Computed properties of MgZn2Cd2HgTe6 (Cm)

MgZn2Cd2HgTe6 was derived from Mg3Cd2HgTe6 (Cm; itself made from CdTe by substitution) by replacing 66.7% of the Mg by Zn in an ordered pattern.

Structure relaxed by HSE06 in the program VASP. Also run on that structure: G0W0@HSE06 (VASP).

Computing times, on virtual CPUs of a shared Intel Xeon server
Method | k-points | One run
HSE06 (VASP) | 3×3×2 | 5.9 min on 16 CPUs
r2SCAN (VASP) | 6×6×3 | 3.2 min on 16 CPUs
Hartree-Fock (VASP) | 3×3×2 | 8.5 min on 16 CPUs
G0W0@HSE06 (VASP) | 2×2×1 | 25 min on 16 CPUs
evGW0@r2SCAN (VASP) | 2×2×1 | 20 min on 16 CPUs
One run is the wall time to compute the 12-atom cell from scratch, at fixed geometry with those k-points, plus any analysis of its bands, orbitals and charges, which differs between methods. Semilocal runs correct the energies, forces and stresses of HSE06 (VASP) for a coarse k-mesh, and a single run's time leaves them out.

The G0W0@HSE06 gap is rough, as its basis and k-mesh aren't fully converged. Spin-orbit coupling is left out of the properties listed below, though the crystal holds Hg and Te. The HSE06 k-mesh is coarse, which can put its gap about 0.1 eV off.

The crystal is monoclinic (Cm). Its primitive cell in POSCAR format:
MgZn2Cd2HgTe6
1.0
0 -4.5185 0
8.4101 2.2592 -0.015
-2.9196 0 10.3878
Zn Mg Cd Te Hg
2 1 2 6 1
Direct
0.4464 0.8927 0.8924
0.1101 0.2203 0.2176
0.7231 0.4462 0.9472
0.0544 0.1089 0.6126
0.7767 0.5534 0.5588
0.5667 0.1333 0.773
0.1751 0.3502 0.4742
0.9012 0.8023 0.4283
0.5199 0.0398 0.1469
0.2305 0.4611 0.0984
0.8542 0.7084 0.8304
0.3917 0.7834 0.2701

Property | Method and value
Band gap (eV) | HSE06 gives 1.56, G0W0@HSE06 gives 1.88
Formation energy (eV/atom) | HSE06 gives −0.600
Volume per atom (Å³) | HSE06 gives 32.88

In HSE06 the gap is direct; the valence edge is mainly Te p; the conduction edge is mainly Te s and Zn s. The self-consistent evGW0@r2SCAN in the program VASP gives a band gap of 1.76 eV. Hartree-Fock typically makes a semiconductor's gap 5.9 eV too wide. Hartree-Fock in the program VASP disagrees on the band gap, giving 7.17 eV. Local-orbital PBEsol in the program GPAW disagrees on the band gap, giving 0.62 eV.

At 0 K, the machine-learned potential PET-OMat-S+D3(BJ) finds no imaginary vibration in a supercell of 24 atoms. Its HSE06 energy of mixing from Mg3Cd2HgTe6 and Zn3Cd2HgTe6 in the Cm structure is +4 meV/atom.